Ga2CS (P63/mmc)

This crystal was modelled from Ti2CS (P63/mmc) by replacing Ti by Ga.

Method
The geometry is from PBEsol (420 eV cutoff) under symmetry constraints. Values from the machine-learned potential PET-OMat-S and r2SCAN follow a separate relaxation.

Computing times, on virtual CPUs of a shared Intel Xeon (Granite Rapids) server
Method | k-points | One run
PBEsol | 14×14×4 | 50 s on 1 CPU
r2SCAN | 14×14×4 | 39 s on 1 CPU
PET-OMat-S | n/a | under 1 s on 1 CPU
One run is the wall time to compute the 8-atom cell from scratch, at fixed geometry with those k-points, plus any analysis of its bands, orbitals and charges, which differs between methods.

A machine-learned potential finds that this structure, once disturbed, distorts and gains at least 207 meV per atom. The density of states is a broadened average over interpolated bands, and can be 20% or more from the value at the Fermi level itself. The formation energy's elemental references include diamond-cubic C and the S8 molecule.

Structure
The crystal is hexagonal (P63/mmc). Its primitive cell in POSCAR format:
Ga2CS
1.0
3.2743 0 0
-1.6371 2.8356 0
0 0 11.1708
C S Ga
2 2 4
Direct
0 0 0.5
0 0 0
0.6667 0.3333 0.25
0.3333 0.6667 0.75
0.3333 0.6667 0.4031
0.6667 0.3333 0.9031
0.6667 0.3333 0.5969
0.3333 0.6667 0.0969

Properties
Property | PBEsol | PET-OMat-S | r2SCAN
Formation energy (eV/atom) | 0.253 | 0.320 | 0.233
Volume per atom (Å³) | 12.96 | 13.50 | 13.11
Density of states at E_F (states/eV per atom) | 0.17 | n/a | 0.11
Highest phonon at Γ (cm⁻¹) | 462 | 456 | 500

It has no band gap in PBEsol.

Stability
At 0 K, PBEsol finds almost no stiffness against one strain. In PBEsol it is unstable against its elements.